Crystal record: Ag9Au (Pmmm)

Ag9Au was modelled from Ag9Cu (Pmmm) by replacing Cu by Au.

Method
We optimised the atoms and lattice with plane-wave r2SCAN in our DFT code, keeping the symmetry. For comparison we relaxed it with the hybrid HSE06 (our DFT code), PBEsol (our DFT code) and the machine-learned potential PET-MAD-S 1.6.

Computing times, on virtual CPUs of a shared AMD EPYC server
Method | k-points | One run
r2SCAN (our DFT code) | 10×8×2 | 81 s on 1 CPU
r2SCAN (VASP) | 10×8×2 | not given
PBEsol (our DFT code) | 10×8×2 | 57 s on 1 CPU
MGGAC (VASP) | 10×8×2 | not given
r2SCAN+SOC (our DFT code) | 10×8×2 | 54 s on 4 CPUs
HSE06 (our DFT code) | 10×8×2 | 49 s on 8 CPUs
PET-MAD-S 1.6 | n/a | under 1 s on 1 CPU
One run is the wall time to compute the 10-atom cell from scratch, at fixed geometry with those k-points, plus any analysis of its bands, orbitals and charges, which differs between methods.

HSE06 tends to make a metal's bands too wide and its moments too large, so a GGA is often nearer to measurement. The density of states is a broadened average over interpolated bands, and can be 20% or more from the value at the Fermi level itself. A review of the runs doubts the density of states, as the k-mesh, or the interpolation on it, may be too coarse.

Structure
data_Ag9Au
_symmetry_space_group_name_H-M 'Pmmm'
_symmetry_Int_Tables_number 47
_cell_length_a 2.934
_cell_length_b 4.017
_cell_length_c 14.697
_cell_angle_alpha 90
_cell_angle_beta 90
_cell_angle_gamma 90
loop_
_atom_site_label
_atom_site_fract_x
_atom_site_fract_y
_atom_site_fract_z
Au1 0 0 0
Ag1 0.5 0.5 0.5
Ag2 0 0 0.2004
Ag3 0 0 0.4001
Ag4 0.5 0.5 0.1007
Ag5 0.5 0.5 0.3001

Properties
Property | Method and value
Formation energy (eV/atom) | r2SCAN gives −0.018, HSE06 gives −0.014, PBEsol gives −0.012, PET-MAD-S 1.6 gives −0.016
Volume per atom (Å³) | r2SCAN gives 17.32, HSE06 gives 17.72, PBEsol gives 16.70, PET-MAD-S 1.6 gives 17.49
Bulk modulus (GPa) | PBEsol gives 124, PET-MAD-S 1.6 gives 88
Density of states at E_F (states/eV per atom) | r2SCAN gives 0.26, HSE06 gives 0.23, PBEsol gives 0.26
Shear modulus (GPa) | PBEsol gives 39, PET-MAD-S 1.6 gives 29
Debye temperature from elasticity (K) | PBEsol gives 242, PET-MAD-S 1.6 gives 210

It has no band gap in r2SCAN. It has none in HSE06 either. The tight-binding model GFN1-xTB disagrees on the volume per atom, giving 19.02 Å³.

Stability
At 0 K, PBEsol finds no imaginary vibration at the zone centre.